Computed properties of In3Au5S4 (C2/m)

In3Au5S4 was built from In3Cu5O4 (C2/m; itself made from Cu2O by substitution) by replacing Cu by Ag, then replacing Ag by Au, then replacing O by S.

PBE: plane-wave DFT (VASP), gave the structure
MACE-MPA-0: machine-learned potential, relaxed for itself

Computing times, on virtual CPUs of a shared server
Method | k-points | One run
PBE (VASP) | 5×5×5 | 3.5 min on 4 CPUs
MACE-MPA-0 | n/a | under 1 s on 1 CPU
One run is the wall time to compute the 12-atom cell from scratch, at fixed geometry with those k-points, plus any analysis of its bands, orbitals and charges, which differs between methods.

The cell's proportions changed by 41% as it relaxed. A machine-learned potential finds that this structure, once disturbed, distorts and gains at least 81 meV per atom. The density of states is a broadened average over interpolated bands, and can be 20% or more from the value at the Fermi level itself. The orbitals' densities at the program's own Fermi level add up to more than the PBE density of states. Two such values in three are over 10% too low, and some by half. The formation energy's elemental references include the S8 molecule.

Monoclinic, C2/m (No. 12), with a = 15.207 Å, b = 6.125 Å, c = 6.750 Å, β = 97.1°
S 4i (0.1043, 0, 0.281), 4i (0.3594, 0, 0.126)
Au 2a (0, 0, 0), 2c (0, 0, 1/2), 4e (1/4, 1/4, 0), 2b (0, 1/2, 0)
In 4f (1/4, 1/4, 1/2), 2d (0, 1/2, 1/2)

At 0 K, MACE-MPA-0 finds it unstable, with imaginary vibration at the zone centre (down to 39i cm⁻¹).

Method | Formation energy (eV/atom) | Volume per atom (Å³) | Bulk modulus (GPa) | Density of states within 0.4 eV of E_F (states/eV per atom)
PBE | −0.084 | 25.99 | n/a | 0.15
MACE-MPA-0 | −0.072 | 27.42 | 27 | n/a

It has no band gap in PBE.